Relaxed structures: ZrNbMoN3

In ZrNbMoN3, one Mo atom in 8 was replaced by Ti, In or Sn. All runs used one cell of 48 atoms, in which the atoms and the lattice relaxed.

ZrNbMoN3 (P-3m1), relaxed in PBEsol:
{"group": "P-3m1", "cell": {"a": 2.988, "c": 16.486}, "sites": [["Mo", "2d", "1/3", "2/3", 0.4171], ["N", "1a", 0, 0, 0], ["N", "1b", 0, 0, 0.5], ["N", "2c", 0, 0, 0.1635], ["N", "2c", 0, 0, 0.3434], ["Nb", "2d", "1/3", "2/3", 0.0836], ["Zr", "2d", "1/3", "2/3", 0.7485]]}

ZrNbMoN3 (P-3m1), relaxed in r2SCAN+D3(BJ):
{"group": "P-3m1", "cell": {"a": 2.99, "c": 16.637}, "sites": [["Mo", "2d", "1/3", "2/3", 0.4173], ["N", "1a", 0, 0, 0], ["N", "1b", 0, 0, 0.5], ["N", "2c", 0, 0, 0.1633], ["N", "2c", 0, 0, 0.3436], ["Nb", "2d", "1/3", "2/3", 0.0835], ["Zr", "2d", "1/3", "2/3", 0.7488]]}

ZrNbMoN3 (P-3m1), relaxed in HSE06:
{"group": "P-3m1", "cell": {"a": 2.982, "c": 16.564}, "sites": [["Mo", "2d", "1/3", "2/3", 0.5825], ["N", "1a", 0, 0, 0], ["N", "1b", 0, 0, 0.5], ["N", "2c", 0, 0, 0.1632], ["N", "2c", 0, 0, 0.3441], ["Nb", "2d", "1/3", "2/3", 0.9165], ["Zr", "2d", "1/3", "2/3", 0.2511]]}

Ti substituting for Mo in ZrNbMoN3 (P-3m1), 1 in 8, relaxed in r2SCAN:
{"group": "P3m1", "cell": {"a": 5.996, "c": 16.679}, "sites": [["Mo", "1c", "2/3", "1/3", 0.5806], ["Mo", "3d", 0.0009, 0.5005, 0.4176], ["Mo", "3d", 0.1658, 0.3316, 0.5823], ["N", "1b", "1/3", "2/3", 0.0005], ["N", "1b", "1/3", "2/3", 0.164], ["N", "1b", "1/3", "2/3", 0.3431], ["N", "1b", "1/3", "2/3", 0.4994], ["N", "1b", "1/3", "2/3", 0.6561], ["N", "1b", "1/3", "2/3", 0.8368], ["N", "3d", 0.3328, 0.1664, 0.3423], ["N", "3d", 0.3332, 0.1666, 0.4995], ["N", "3d", 0.3333, 0.1666, 0.1638], ["N", "3d", 0.3334, 0.1667, 0.8368], ["N", "3d", 0.3335, 0.1668, 0.0004], ["N", "3d", 0.335, 0.1675, 0.6561], ["Nb", "1a", 0, 0, 0.0838], ["Nb", "1c", "2/3", "1/3", 0.9167], ["Nb", "3d", 0.0001, 0.5, 0.0841], ["Nb", "3d", 0.1667, 0.3333, 0.9167], ["Ti", "1a", 0, 0, 0.4177], ["Zr", "1a", 0, 0, 0.7486], ["Zr", "1c", "2/3", "1/3", 0.2523], ["Zr", "3d", 0.0001, 0.5001, 0.7488], ["Zr", "3d", 0.1661, 0.3321, 0.2518]]}

Ti substituting for Mo in ZrNbMoN3 (P-3m1), 1 in 8, relaxed in PBEsol:
{"group": "P3m1", "cell": {"a": 5.969, "c": 16.473}, "sites": [["Mo", "1c", "2/3", "1/3", 0.5807], ["Mo", "3d", 0.0003, 0.5001, 0.4174], ["Mo", "3d", 0.1658, 0.3315, 0.5826], ["N", "1b", "1/3", "2/3", 0.0004], ["N", "1b", "1/3", "2/3", 0.1641], ["N", "1b", "1/3", "2/3", 0.3429], ["N", "1b", "1/3", "2/3", 0.4995], ["N", "1b", "1/3", "2/3", 0.6566], ["N", "1b", "1/3", "2/3", 0.8365], ["N", "3d", 0.3325, 0.1663, 0.3422], ["N", "3d", 0.3332, 0.1666, 0.4994], ["N", "3d", 0.3333, 0.1666, 0.164], ["N", "3d", 0.3334, 0.1667, 0.8365], ["N", "3d", 0.3335, 0.1667, 0.0003], ["N", "3d", 0.3353, 0.1677, 0.6566], ["Nb", "1a", 0, 0, 0.0838], ["Nb", "1c", "2/3", "1/3", 0.9165], ["Nb", "3d", 0.0001, 0.5, 0.0841], ["Nb", "3d", 0.1667, 0.3333, 0.9165], ["Ti", "1a", 0, 0, 0.4181], ["Zr", "1a", 0, 0, 0.7482], ["Zr", "1c", "2/3", "1/3", 0.2525], ["Zr", "3d", 0.0001, 0.5001, 0.7485], ["Zr", "3d", 0.1662, 0.3324, 0.252]]}

Ti substituting for Mo in ZrNbMoN3 (P-3m1), 1 in 8, relaxed in r2SCAN+D3(BJ):
{"group": "P3m1", "cell": {"a": 5.974, "c": 16.619}, "sites": [["Mo", "1c", "2/3", "1/3", 0.5806], ["Mo", "3d", 0.0009, 0.5004, 0.4176], ["Mo", "3d", 0.1658, 0.3316, 0.5822], ["N", "1b", "1/3", "2/3", 0.0005], ["N", "1b", "1/3", "2/3", 0.1641], ["N", "1b", "1/3", "2/3", 0.3431], ["N", "1b", "1/3", "2/3", 0.4994], ["N", "1b", "1/3", "2/3", 0.6562], ["N", "1b", "1/3", "2/3", 0.8367], ["N", "3d", 0.3326, 0.1663, 0.3423], ["N", "3d", 0.333, 0.1665, 0.4995], ["N", "3d", 0.3333, 0.1666, 0.1639], ["N", "3d", 0.3334, 0.1667, 0.8367], ["N", "3d", 0.3335, 0.1668, 0.0004], ["N", "3d", 0.3351, 0.1675, 0.6562], ["Nb", "1a", 0, 0, 0.0838], ["Nb", "1c", "2/3", "1/3", 0.9167], ["Nb", "3d", 0.0001, 0.5, 0.0841], ["Nb", "3d", 0.1667, 0.3333, 0.9167], ["Ti", "1a", 0, 0, 0.4178], ["Zr", "1a", 0, 0, 0.7485], ["Zr", "1c", "2/3", "1/3", 0.2523], ["Zr", "3d", 0.0001, 0.5001, 0.7488], ["Zr", "3d", 0.1661, 0.3321, 0.2518]]}

Ti substituting for Mo in ZrNbMoN3 (P-3m1), 1 in 8, relaxed in HSE06:
{"group": "P3m1", "cell": {"a": 5.959, "c": 16.555}, "sites": [["Mo", "1c", "2/3", "1/3", 0.5804], ["Mo", "3d", 0.0015, 0.5008, 0.4179], ["Mo", "3d", 0.1659, 0.3317, 0.5822], ["N", "1b", "1/3", "2/3", 0.0005], ["N", "1b", "1/3", "2/3", 0.1639], ["N", "1b", "1/3", "2/3", 0.3436], ["N", "1b", "1/3", "2/3", 0.4994], ["N", "1b", "1/3", "2/3", 0.6558], ["N", "1b", "1/3", "2/3", 0.8368], ["N", "3d", 0.3328, 0.1664, 0.3425], ["N", "3d", 0.3331, 0.1666, 0.4997], ["N", "3d", 0.3334, 0.1667, 0.8368], ["N", "3d", 0.3334, 0.1667, 0.1638], ["N", "3d", 0.3336, 0.1668, 0.0004], ["N", "3d", 0.3353, 0.1677, 0.6557], ["Nb", "1a", 0, 0, 0.0837], ["Nb", "1c", "2/3", "1/3", 0.9167], ["Nb", "3d", 0, 0.5, 0.0841], ["Nb", "3d", 0.1667, 0.3333, 0.9167], ["Ti", "1a", 0, 0, 0.4175], ["Zr", "1a", 0, 0, 0.7485], ["Zr", "1c", "2/3", "1/3", 0.2522], ["Zr", "3d", 0.0002, 0.5001, 0.7488], ["Zr", "3d", 0.166, 0.3319, 0.2516]]}

In substituting for Mo in ZrNbMoN3 (P-3m1), 1 in 8, relaxed in r2SCAN:
{"group": "P3m1", "cell": {"a": 6.021, "c": 16.761}, "sites": [["In", "1a", 0, 0, 0.4157], ["Mo", "1c", "2/3", "1/3", 0.5854], ["Mo", "3d", 0.0075, 0.5037, 0.4168], ["Mo", "3d", 0.1672, 0.3343, 0.584], ["N", "1b", "1/3", "2/3", 0.1626], ["N", "1b", "1/3", "2/3", 0.3417], ["N", "1b", "1/3", "2/3", 0.4985], ["N", "1b", "1/3", "2/3", 0.6574], ["N", "1b", "1/3", "2/3", 0.8373], ["N", "1b", "1/3", "2/3", 0], ["N", "3d", 0.3313, 0.1657, 0.6587], ["N", "3d", 0.3322, 0.1661, 0.1621], ["N", "3d", 0.3335, 0.1668, 0.8374], ["N", "3d", 0.3336, 0.1668, 0.9999], ["N", "3d", 0.3475, 0.1737, 0.3367], ["N", "3d", 0.3483, 0.1741, 0.5054], ["Nb", "1a", 0, 0, 0.0826], ["Nb", "1c", "2/3", "1/3", 0.9169], ["Nb", "3d", 0.0002, 0.5001, 0.0831], ["Nb", "3d", 0.1667, 0.3333, 0.9167], ["Zr", "1a", 0, 0, 0.7501], ["Zr", "1c", "2/3", "1/3", 0.2494], ["Zr", "3d", 0.166, 0.332, 0.2499], ["Zr", "3d", 0.5001, 0.0002, 0.75]]}

In substituting for Mo in ZrNbMoN3 (P-3m1), 1 in 8, relaxed in PBEsol:
{"group": "P3m1", "cell": {"a": 5.995, "c": 16.56}, "sites": [["In", "1a", 0, 0, 0.4163], ["Mo", "1c", "2/3", "1/3", 0.5864], ["Mo", "3d", 0.0058, 0.5029, 0.4165], ["Mo", "3d", 0.1673, 0.3345, 0.5844], ["N", "1b", "1/3", "2/3", 0.1626], ["N", "1b", "1/3", "2/3", 0.3416], ["N", "1b", "1/3", "2/3", 0.4989], ["N", "1b", "1/3", "2/3", 0.6579], ["N", "1b", "1/3", "2/3", 0.837], ["N", "1b", "1/3", "2/3", 0.9998], ["N", "3d", 0.3307, 0.1653, 0.6592], ["N", "3d", 0.3317, 0.1659, 0.1621], ["N", "3d", 0.3336, 0.1668, 0.8372], ["N", "3d", 0.3337, 0.1668, 0.9997], ["N", "3d", 0.3481, 0.1741, 0.3367], ["N", "3d", 0.3505, 0.1753, 0.5053], ["Nb", "1a", 0, 0, 0.0824], ["Nb", "1c", "2/3", "1/3", 0.9167], ["Nb", "3d", 0.0002, 0.5001, 0.083], ["Nb", "3d", 0.1667, 0.3334, 0.9165], ["Zr", "1a", 0, 0, 0.7501], ["Zr", "1c", "2/3", "1/3", 0.2489], ["Zr", "3d", 0.1664, 0.3327, 0.2501], ["Zr", "3d", 0.5001, 0.0001, 0.7498]]}

In substituting for Mo in ZrNbMoN3 (P-3m1), 1 in 8, relaxed in r2SCAN+D3(BJ):
{"group": "P3m1", "cell": {"a": 6.0, "c": 16.701}, "sites": [["In", "1a", 0, 0, 0.4158], ["Mo", "1c", "2/3", "1/3", 0.5853], ["Mo", "3d", 0.0071, 0.5035, 0.4169], ["Mo", "3d", 0.1671, 0.3343, 0.584], ["N", "1b", "1/3", "2/3", 0.1626], ["N", "1b", "1/3", "2/3", 0.3417], ["N", "1b", "1/3", "2/3", 0.4987], ["N", "1b", "1/3", "2/3", 0.6575], ["N", "1b", "1/3", "2/3", 0.8373], ["N", "1b", "1/3", "2/3", 0], ["N", "3d", 0.3314, 0.1657, 0.6587], ["N", "3d", 0.3321, 0.1661, 0.1622], ["N", "3d", 0.3335, 0.1668, 0.8374], ["N", "3d", 0.3336, 0.1668, 0.9999], ["N", "3d", 0.3473, 0.1737, 0.3368], ["N", "3d", 0.3479, 0.174, 0.5052], ["Nb", "1a", 0, 0, 0.0826], ["Nb", "1c", "2/3", "1/3", 0.9168], ["Nb", "3d", 0.0002, 0.5001, 0.0831], ["Nb", "3d", 0.1667, 0.3333, 0.9167], ["Zr", "1a", 0, 0, 0.7501], ["Zr", "1c", "2/3", "1/3", 0.2493], ["Zr", "3d", 0.166, 0.3321, 0.25], ["Zr", "3d", 0.5001, 0.0001, 0.75]]}

In substituting for Mo in ZrNbMoN3 (P-3m1), 1 in 8, relaxed in HSE06:
{"group": "P3m1", "cell": {"a": 5.985, "c": 16.637}, "sites": [["In", "1a", 0, 0, 0.4149], ["Mo", "1c", "2/3", "1/3", 0.5863], ["Mo", "3d", 0.0089, 0.5045, 0.4171], ["Mo", "3d", 0.1674, 0.3348, 0.5833], ["N", "1b", "1/3", "2/3", 0.0001], ["N", "1b", "1/3", "2/3", 0.1626], ["N", "1b", "1/3", "2/3", 0.3422], ["N", "1b", "1/3", "2/3", 0.498], ["N", "1b", "1/3", "2/3", 0.6565], ["N", "1b", "1/3", "2/3", 0.8375], ["N", "3d", 0.33, 0.165, 0.6582], ["N", "3d", 0.3321, 0.166, 0.1621], ["N", "3d", 0.3335, 0.1667, 0.8376], ["N", "3d", 0.3336, 0.1668, 0], ["N", "3d", 0.3489, 0.1744, 0.3366], ["N", "3d", 0.3503, 0.1752, 0.5062], ["Nb", "1a", 0, 0, 0.0826], ["Nb", "1c", "2/3", "1/3", 0.9169], ["Nb", "3d", 0.0003, 0.5002, 0.0831], ["Nb", "3d", 0.1667, 0.3333, 0.9168], ["Zr", "1a", 0, 0, 0.7503], ["Zr", "1c", "2/3", "1/3", 0.2489], ["Zr", "3d", 0.1657, 0.3315, 0.2499], ["Zr", "3d", 0.5001, 0.0002, 0.75]]}

Sn substituting for Mo in ZrNbMoN3 (P-3m1), 1 in 8, relaxed in r2SCAN:
{"group": "P3m1", "cell": {"a": 6.033, "c": 16.772}, "sites": [["Mo", "1c", "2/3", "1/3", 0.5894], ["Mo", "3d", 0.005, 0.5025, 0.4162], ["Mo", "3d", 0.1675, 0.3349, 0.5833], ["N", "1b", "1/3", "2/3", 0.1624], ["N", "1b", "1/3", "2/3", 0.3414], ["N", "1b", "1/3", "2/3", 0.4978], ["N", "1b", "1/3", "2/3", 0.6573], ["N", "1b", "1/3", "2/3", 0.8374], ["N", "1b", "1/3", "2/3", 0.9998], ["N", "3d", 0.328, 0.164, 0.6598], ["N", "3d", 0.3319, 0.1659, 0.1617], ["N", "3d", 0.3334, 0.1667, 0.9997], ["N", "3d", 0.3335, 0.1668, 0.8375], ["N", "3d", 0.3497, 0.1749, 0.3352], ["N", "3d", 0.3601, 0.18, 0.5079], ["Nb", "1a", 0, 0, 0.0824], ["Nb", "1c", "2/3", "1/3", 0.9168], ["Nb", "3d", 0.0005, 0.5002, 0.0828], ["Nb", "3d", 0.1667, 0.3334, 0.9166], ["Sn", "1a", 0, 0, 0.4146], ["Zr", "1a", 0, 0, 0.7507], ["Zr", "1c", "2/3", "1/3", 0.2478], ["Zr", "3d", 0, 0.5, 0.7502], ["Zr", "3d", 0.166, 0.332, 0.2498]]}

Sn substituting for Mo in ZrNbMoN3 (P-3m1), 1 in 8, relaxed in PBEsol:
{"group": "P3m1", "cell": {"a": 6.009, "c": 16.562}, "sites": [["Mo", "1c", "2/3", "1/3", 0.5909], ["Mo", "3d", 0.0034, 0.5017, 0.4158], ["Mo", "3d", 0.1677, 0.3355, 0.5831], ["N", "1b", "1/3", "2/3", 0.1626], ["N", "1b", "1/3", "2/3", 0.3411], ["N", "1b", "1/3", "2/3", 0.4978], ["N", "1b", "1/3", "2/3", 0.6575], ["N", "1b", "1/3", "2/3", 0.837], ["N", "1b", "1/3", "2/3", 0.9997], ["N", "3d", 0.3258, 0.1629, 0.6601], ["N", "3d", 0.3312, 0.1656, 0.1616], ["N", "3d", 0.3334, 0.1667, 0.9996], ["N", "3d", 0.3338, 0.1669, 0.8372], ["N", "3d", 0.3515, 0.1757, 0.3352], ["N", "3d", 0.3659, 0.183, 0.5079], ["Nb", "1a", 0, 0, 0.0822], ["Nb", "1c", "2/3", "1/3", 0.9168], ["Nb", "3d", 0.0005, 0.5003, 0.0828], ["Nb", "3d", 0.1667, 0.3334, 0.9164], ["Sn", "1a", 0, 0, 0.4165], ["Zr", "1a", 0, 0, 0.7507], ["Zr", "1c", "2/3", "1/3", 0.2474], ["Zr", "3d", 0.0002, 0.5001, 0.7499], ["Zr", "3d", 0.1663, 0.3326, 0.2501]]}

Sn substituting for Mo in ZrNbMoN3 (P-3m1), 1 in 8, relaxed in r2SCAN+D3(BJ):
{"group": "P3m1", "cell": {"a": 6.01, "c": 16.714}, "sites": [["Mo", "1c", "2/3", "1/3", 0.5891], ["Mo", "3d", 0.0049, 0.5024, 0.4163], ["Mo", "3d", 0.1675, 0.3349, 0.5834], ["N", "1b", "1/3", "2/3", 0.1624], ["N", "1b", "1/3", "2/3", 0.3414], ["N", "1b", "1/3", "2/3", 0.498], ["N", "1b", "1/3", "2/3", 0.6575], ["N", "1b", "1/3", "2/3", 0.8373], ["N", "1b", "1/3", "2/3", 0.9998], ["N", "3d", 0.3283, 0.1642, 0.6598], ["N", "3d", 0.332, 0.166, 0.1617], ["N", "3d", 0.3334, 0.1667, 0.9997], ["N", "3d", 0.3335, 0.1668, 0.8374], ["N", "3d", 0.3489, 0.1744, 0.3355], ["N", "3d", 0.358, 0.179, 0.5074], ["Nb", "1a", 0, 0, 0.0824], ["Nb", "1c", "2/3", "1/3", 0.9168], ["Nb", "3d", 0.0004, 0.5002, 0.0828], ["Nb", "3d", 0.1667, 0.3334, 0.9166], ["Sn", "1a", 0, 0, 0.4147], ["Zr", "1a", 0, 0, 0.7506], ["Zr", "1c", "2/3", "1/3", 0.2479], ["Zr", "3d", 0, 0.5, 0.7502], ["Zr", "3d", 0.1661, 0.3322, 0.2497]]}

Sn substituting for Mo in ZrNbMoN3 (P-3m1), 1 in 8, relaxed in HSE06:
{"group": "P3m1", "cell": {"a": 6.003, "c": 16.629}, "sites": [["Mo", "1c", "2/3", "1/3", 0.5906], ["Mo", "3d", 0.0049, 0.5024, 0.4165], ["Mo", "3d", 0.1677, 0.3354, 0.5824], ["N", "1b", "1/3", "2/3", 0.1625], ["N", "1b", "1/3", "2/3", 0.3419], ["N", "1b", "1/3", "2/3", 0.4975], ["N", "1b", "1/3", "2/3", 0.6564], ["N", "1b", "1/3", "2/3", 0.8374], ["N", "1b", "1/3", "2/3", 0.9999], ["N", "3d", 0.3263, 0.1631, 0.6594], ["N", "3d", 0.3316, 0.1658, 0.1617], ["N", "3d", 0.3334, 0.1667, 0.9998], ["N", "3d", 0.3335, 0.1668, 0.8375], ["N", "3d", 0.3513, 0.1757, 0.3346], ["N", "3d", 0.3659, 0.183, 0.5088], ["Nb", "1a", 0, 0, 0.0826], ["Nb", "1c", "2/3", "1/3", 0.9169], ["Nb", "3d", 0.0007, 0.5004, 0.0829], ["Nb", "3d", 0.1667, 0.3333, 0.9167], ["Sn", "1a", 0, 0, 0.4145], ["Zr", "1a", 0, 0, 0.7507], ["Zr", "1c", "2/3", "1/3", 0.2474], ["Zr", "3d", 0.1657, 0.3315, 0.2501], ["Zr", "3d", 0.5, 0.0001, 0.7501]]}
